Relaxed structures: In2TeSe

A uniaxial stress strained a sheet of In2TeSe in its plane, at right angles to a shortest lattice vector. Positive strain is tensile. The atoms and the rest of the lattice relaxed, so that the only stress is the imposed one.

A sheet of In2TeSe, -2% uniaxial strain in its plane, at right angles to a shortest lattice vector, relaxed in PBEsol:
4
Lattice="0 4.1681 0 -3.517 -2.0841 0 0 0 18.4648" pbc="T T F"
Se -3.502 2.084 6.5
In -2.35 0 7.717
In -2.363 0 10.486
Te -3.509 2.084 11.966

A sheet of In2TeSe, -1% uniaxial strain in its plane, at right angles to a shortest lattice vector, relaxed in PBEsol:
4
Lattice="0 4.1555 0 -3.5529 -2.0778 0 0 0 18.4648" pbc="T T F"
Se -3.546 2.078 6.508
In -2.371 0 7.717
In -2.378 0 10.486
Te -3.549 2.078 11.958

A sheet of In2TeSe, +1% uniaxial strain in its plane, at right angles to a shortest lattice vector, relaxed in PBEsol:
4
Lattice="0 4.1334 0 -3.6247 -2.0667 0 0 0 18.4648" pbc="T T F"
Se -0.007 0 6.524
In -2.415 0 7.716
In -2.408 0 10.487
Te -0.004 0 11.942

A sheet of In2TeSe, +2% uniaxial strain in its plane, at right angles to a shortest lattice vector, relaxed in PBEsol:
4
Lattice="0 4.1237 0 -3.6606 -2.0618 0 0 0 18.4648" pbc="T T F"
Se -0.014 0 6.533
In -2.437 0 7.715
In -2.423 0 10.488
Te -0.007 0 11.934

A sheet of In2TeSe, +2% uniaxial strain in its plane, at right angles to a shortest lattice vector, other dimensions held, relaxed in PBEsol:
4
Lattice="0 4.144 0 -3.6606 -2.072 0 0 0 18.4648" pbc="T T F"
Se -0.011 0 6.538
In -2.438 0 7.715
In -2.426 0 10.488
Te -0.005 0 11.928
